Relaxed structures: Ag3PO4

In Ag3PO4, every Ag atom was replaced by Li, Na or Au. Each began in the structure of Ag3PO4, and the atoms and the lattice relaxed within its symmetry.

Ag3PO4 (I-42m), unstable to distortion according to a learned potential, relaxed in r2SCAN (VASP):
{"group": "I-42m", "cell": {"a": 4.869, "c": 9.633}, "sites": [["Ag", "2a", 0, 0, 0], ["Ag", "4d", 0, 0.5, 0.25], ["O", "8i", 0.183, 0.183, 0.5924], ["P", "2b", 0, 0, 0.5]]}

Ag3PO4 (I-42m), unstable to distortion according to a learned potential, relaxed in PBEsol (VASP):
{"group": "I-42m", "cell": {"a": 4.831, "c": 9.582}, "sites": [["Ag", "2a", 0, 0, 0], ["Ag", "4d", 0, 0.5, 0.25], ["O", "8i", 0.1858, 0.1858, 0.5937], ["P", "2b", 0, 0, 0.5]]}

Ag3PO4 (I-42m), unstable to distortion according to a learned potential, relaxed in r2SCANh (VASP):
{"group": "I-42m", "cell": {"a": 4.87, "c": 9.605}, "sites": [["Ag", "2a", 0, 0, 0], ["Ag", "4d", 0, 0.5, 0.25], ["O", "8i", 0.1824, 0.1824, 0.5924], ["P", "2b", 0, 0, 0.5]]}

Li3PO4 (I-42m), relaxed in r2SCAN (VASP):
{"group": "I-42m", "cell": {"a": 4.314, "c": 8.158}, "sites": [["Li", "2a", 0, 0, 0], ["Li", "4d", 0, 0.5, 0.25], ["O", "8i", 0.2065, 0.2065, 0.6094], ["P", "2b", 0, 0, 0.5]]}

Li3PO4 (I-42m), relaxed in r2SCANh (VASP):
{"group": "I-42m", "cell": {"a": 4.307, "c": 8.144}, "sites": [["Li", "2a", 0, 0, 0], ["Li", "4d", 0, 0.5, 0.25], ["O", "8i", 0.2061, 0.2061, 0.6092], ["P", "2b", 0, 0, 0.5]]}

Na3PO4 (I-42m), relaxed in PBEsol (VASP):
{"group": "I-42m", "cell": {"a": 4.91, "c": 9.053}, "sites": [["Na", "2a", 0, 0, 0], ["Na", "4d", 0, 0.5, 0.25], ["O", "8i", 0.1837, 0.1837, 0.5989], ["P", "2b", 0, 0, 0.5]]}

Au3PO4 (I-42m), unstable to distortion according to a learned potential, relaxed in PBEsol (VASP):
{"group": "I-42m", "cell": {"a": 4.742, "c": 10.205}, "sites": [["Au", "2a", 0, 0, 0], ["Au", "4d", 0, 0.5, 0.25], ["O", "8i", 0.1882, 0.1882, 0.589], ["P", "2b", 0, 0, 0.5]]}

Na3PO4 (I-42m), held on the lattice of Ag3PO4, relaxed in r2SCAN (VASP):
{"group": "I-42m", "cell": {"a": 4.869, "c": 9.633}, "sites": [["Na", "2a", 0, 0, 0], ["Na", "4d", 0, 0.5, 0.25], ["O", "8i", 0.1827, 0.1827, 0.5947], ["P", "2b", 0, 0, 0.5]]}

Na3PO4 (I-42m), held on the lattice of Ag3PO4, relaxed in PBEsol (VASP):
{"group": "I-42m", "cell": {"a": 4.831, "c": 9.581}, "sites": [["Na", "2a", 0, 0, 0], ["Na", "4d", 0, 0.5, 0.25], ["O", "8i", 0.185, 0.185, 0.5958], ["P", "2b", 0, 0, 0.5]]}
